Relaxed structures: In3GaPAs3

In In3GaPAs3, a fraction x of the In atoms was replaced by Al. Every composition used one cell of 16 atoms with 6 of these sites, and the atoms and the lattice relaxed.

In3GaPAs3 (Pm), relaxed in PBE (SIESTA):
{"group": "Pm", "cell": {"a": 6.059, "b": 4.279, "c": 17.127, "beta": 90.07}, "sites": [["As", "1a", 0.0094, 0, 0.742], ["As", "1a", 0.0103, 0, 0.0004], ["As", "1a", 0.0104, 0, 0.4979], ["As", "1b", 0.473, 0.5, 0.6237], ["As", "1b", 0.4734, 0.5, 0.3751], ["As", "1b", 0.5103, 0.5, 0.128], ["Ga", "1a", 0.2428, 0, 0.375], ["Ga", "1a", 0.2434, 0, 0.6204], ["In", "1a", 0.2488, 0, 0.1333], ["In", "1a", 0.2629, 0, 0.8715], ["In", "1b", 0.7426, 0.5, 0.4997], ["In", "1b", 0.7457, 0.5, 0.7472], ["In", "1b", 0.7493, 0.5, 0.9969], ["In", "1b", 0.7617, 0.5, 0.2564], ["P", "1a", 0.009, 0, 0.26], ["P", "1b", 0.5069, 0.5, 0.8726]]}

AlIn2GaPAs3 (Pm), relaxed in PBEsol (VASP):
{"group": "Pm", "cell": {"a": 5.819, "b": 4.121, "c": 16.472, "beta": 90.12}, "sites": [["Al", "1b", 0.742, 0.5, 0.4996], ["Al", "1b", 0.7489, 0.5, 0.9968], ["As", "1a", 0.0197, 0, 0.742], ["As", "1a", 0.9809, 0, 0], ["As", "1a", 0.9835, 0, 0.498], ["As", "1b", 0.4815, 0.5, 0.3815], ["As", "1b", 0.4826, 0.5, 0.6176], ["As", "1b", 0.5196, 0.5, 0.1215], ["Ga", "1a", 0.2424, 0, 0.3788], ["Ga", "1a", 0.2441, 0, 0.6166], ["In", "1a", 0.2478, 0, 0.1291], ["In", "1a", 0.264, 0, 0.8761], ["In", "1b", 0.7471, 0.5, 0.7475], ["In", "1b", 0.7611, 0.5, 0.2561], ["P", "1a", 0.0165, 0, 0.2599], ["P", "1b", 0.5183, 0.5, 0.879]]}

AlIn2GaPAs3 (Pm), relaxed in PBE (SIESTA):
{"group": "Pm", "cell": {"a": 5.931, "b": 4.199, "c": 16.788, "beta": 90.13}, "sites": [["Al", "1b", 0.7416, 0.5, 0.4995], ["Al", "1b", 0.7484, 0.5, 0.9968], ["As", "1a", 0.02, 0, 0.7426], ["As", "1a", 0.9784, 0, 0.9999], ["As", "1a", 0.9811, 0, 0.498], ["As", "1b", 0.4833, 0.5, 0.3817], ["As", "1b", 0.4847, 0.5, 0.6173], ["As", "1b", 0.5198, 0.5, 0.1209], ["Ga", "1a", 0.2421, 0, 0.3788], ["Ga", "1a", 0.2441, 0, 0.6166], ["In", "1a", 0.248, 0, 0.1284], ["In", "1a", 0.2641, 0, 0.8767], ["In", "1b", 0.7475, 0.5, 0.748], ["In", "1b", 0.7612, 0.5, 0.2557], ["P", "1a", 0.0169, 0, 0.2593], ["P", "1b", 0.5187, 0.5, 0.8798]]}

Al3In3Ga2P2As6 (Pm), relaxed in PBE (SIESTA):
{"group": "Pm", "cell": {"a": 5.882, "b": 4.153, "c": 16.611, "beta": 90.03}, "sites": [["Al", "1a", 0.2481, 0, 0.8701], ["Al", "1a", 0.2636, 0, 0.1248], ["Al", "1b", 0.7435, 0.5, 0.5006], ["As", "1a", 0.0252, 0, 0.2496], ["As", "1a", 0.0267, 0, 0.9994], ["As", "1a", 0.9857, 0, 0.5022], ["As", "1b", 0.4828, 0.5, 0.8727], ["As", "1b", 0.4876, 0.5, 0.3819], ["As", "1b", 0.488, 0.5, 0.6194], ["Ga", "1a", 0.2442, 0, 0.3801], ["Ga", "1a", 0.2444, 0, 0.6248], ["In", "1b", 0.7456, 0.5, 0.2498], ["In", "1b", 0.7473, 0.5, 0.0028], ["In", "1b", 0.7627, 0.5, 0.7471], ["P", "1a", 0.0249, 0, 0.7486], ["P", "1b", 0.4796, 0.5, 0.126]]}

Al5InGa2P2As6 (Pm), relaxed in PBE (SIESTA):
{"group": "Pm", "cell": {"a": 5.755, "b": 4.074, "c": 16.316, "beta": 90.09}, "sites": [["Al", "1a", 0.2474, 0, 0.8665], ["Al", "1a", 0.263, 0, 0.1293], ["Al", "1b", 0.7442, 0.5, 0.2497], ["Al", "1b", 0.7445, 0.5, 0.5003], ["Al", "1b", 0.7634, 0.5, 0.747], ["As", "1a", 0.0362, 0, 0.9996], ["As", "1a", 0.994, 0, 0.2493], ["As", "1a", 0.9941, 0, 0.5019], ["As", "1b", 0.4947, 0.5, 0.8658], ["As", "1b", 0.4979, 0.5, 0.3752], ["As", "1b", 0.4996, 0.5, 0.6258], ["Ga", "1a", 0.2442, 0, 0.3759], ["Ga", "1a", 0.2448, 0, 0.6285], ["In", "1b", 0.7463, 0.5, 0.0032], ["P", "1a", 0.9952, 0, 0.7486], ["P", "1b", 0.4905, 0.5, 0.1334]]}

Al3GaPAs3 (Pm), relaxed in PBEsol (VASP):
{"group": "Pm", "cell": {"a": 5.615, "b": 3.98, "c": 15.907, "beta": 90.0}, "sites": [["Al", "1a", 0.2456, 0, 0.8716], ["Al", "1a", 0.2625, 0, 0.124], ["Al", "1b", 0.7457, 0.5, 0.0031], ["Al", "1b", 0.7458, 0.5, 0.5002], ["Al", "1b", 0.7461, 0.5, 0.2456], ["Al", "1b", 0.7627, 0.5, 0.7511], ["As", "1a", 0.0004, 0, 0.2477], ["As", "1a", 0.001, 0, 0], ["As", "1a", 0.999, 0, 0.502], ["As", "1b", 0.4992, 0.5, 0.3731], ["As", "1b", 0.5, 0.5, 0.6276], ["As", "1b", 0.5011, 0.5, 0.8748], ["Ga", "1a", 0.246, 0, 0.6294], ["Ga", "1a", 0.2461, 0, 0.3752], ["P", "1a", 0.9993, 0, 0.7503], ["P", "1b", 0.4994, 0.5, 0.1243]]}

Al3GaPAs3 (Pm), relaxed in PBE (SIESTA):
{"group": "Pm", "cell": {"a": 5.701, "b": 4.039, "c": 16.151, "beta": 90.01}, "sites": [["Al", "1a", 0.2453, 0, 0.872], ["Al", "1a", 0.2627, 0, 0.1235], ["Al", "1b", 0.7452, 0.5, 0.0032], ["Al", "1b", 0.7459, 0.5, 0.2447], ["Al", "1b", 0.7461, 0.5, 0.5003], ["Al", "1b", 0.763, 0.5, 0.7518], ["As", "1a", 0.0002, 0, 0.0001], ["As", "1a", 0.9976, 0, 0.502], ["As", "1a", 0.9993, 0, 0.2464], ["As", "1b", 0.5003, 0.5, 0.8751], ["As", "1b", 0.5023, 0.5, 0.3728], ["As", "1b", 0.5029, 0.5, 0.628], ["Ga", "1a", 0.246, 0, 0.6301], ["Ga", "1a", 0.2463, 0, 0.3746], ["P", "1a", 0.9982, 0, 0.7516], ["P", "1b", 0.4989, 0.5, 0.124]]}
